Relaxed structures: FeSe2

A uniaxial stress strained FeSe2 along [001]. Positive strain is tensile. The atoms and the rest of the lattice relaxed, so that the only stress is the imposed one.

FeSe2 (Pnnm), relaxed in LDA (GPAW):
{"group": "Pnnm", "cell": {"a": 4.686, "b": 5.646, "c": 3.519}, "sites": [["Fe", "2a", 0, 0, 0], ["Se", "4g", 0.2192, 0.3663, 0]]}

FeSe2 (Pnnm), -2% uniaxial strain along [001], relaxed in PBEsol (VASP):
{"group": "Pnnm", "cell": {"a": 4.764, "b": 5.705, "c": 3.478}, "sites": [["Fe", "2a", 0, 0, 0], ["Se", "4g", 0.2164, 0.3667, 0]]}

FeSe2 (Pnnm), -2% uniaxial strain along [001], relaxed in LDA (GPAW):
{"group": "Pnnm", "cell": {"a": 4.725, "b": 5.657, "c": 3.448}, "sites": [["Fe", "2a", 0, 0, 0], ["Se", "4g", 0.217, 0.3662, 0]]}

FeSe2 (Pnnm), -1% uniaxial strain along [001], relaxed in PBEsol (VASP):
{"group": "Pnnm", "cell": {"a": 4.744, "b": 5.699, "c": 3.513}, "sites": [["Fe", "2a", 0, 0, 0], ["Se", "4g", 0.2175, 0.3668, 0]]}

FeSe2 (Pnnm), -1% uniaxial strain along [001], relaxed in LDA (GPAW):
{"group": "Pnnm", "cell": {"a": 4.705, "b": 5.651, "c": 3.483}, "sites": [["Fe", "2a", 0, 0, 0], ["Se", "4g", 0.2182, 0.3663, 0]]}

FeSe2 (Pnnm), +1% uniaxial strain along [001], relaxed in PBEsol (VASP):
{"group": "Pnnm", "cell": {"a": 4.707, "b": 5.689, "c": 3.584}, "sites": [["Fe", "2a", 0, 0, 0], ["Se", "4g", 0.2196, 0.3668, 0]]}

FeSe2 (Pnnm), +1% uniaxial strain along [001], relaxed in LDA (GPAW):
{"group": "Pnnm", "cell": {"a": 4.667, "b": 5.641, "c": 3.553}, "sites": [["Fe", "2a", 0, 0, 0], ["Se", "4g", 0.2203, 0.3663, 0]]}

FeSe2 (Pnnm), +2% uniaxial strain along [001], relaxed in PBEsol (VASP):
{"group": "Pnnm", "cell": {"a": 4.69, "b": 5.685, "c": 3.62}, "sites": [["Fe", "2a", 0, 0, 0], ["Se", "4g", 0.2205, 0.3668, 0]]}

FeSe2 (Pnnm), +2% uniaxial strain along [001], relaxed in LDA (GPAW):
{"group": "Pnnm", "cell": {"a": 4.65, "b": 5.637, "c": 3.589}, "sites": [["Fe", "2a", 0, 0, 0], ["Se", "4g", 0.2212, 0.3662, 0]]}

FeSe2 (Pnnm), +2% uniaxial strain along [001], other dimensions held, relaxed in PBEsol (VASP):
{"group": "Pnnm", "cell": {"a": 4.725, "b": 5.694, "c": 3.62}, "sites": [["Fe", "2a", 0, 0, 0], ["Se", "4g", 0.2205, 0.3669, 0]]}

FeSe2 (Pnnm), +2% uniaxial strain along [001], other dimensions held, relaxed in LDA (GPAW):
{"group": "Pnnm", "cell": {"a": 4.686, "b": 5.647, "c": 3.589}, "sites": [["Fe", "2a", 0, 0, 0], ["Se", "4g", 0.2212, 0.3664, 0]]}
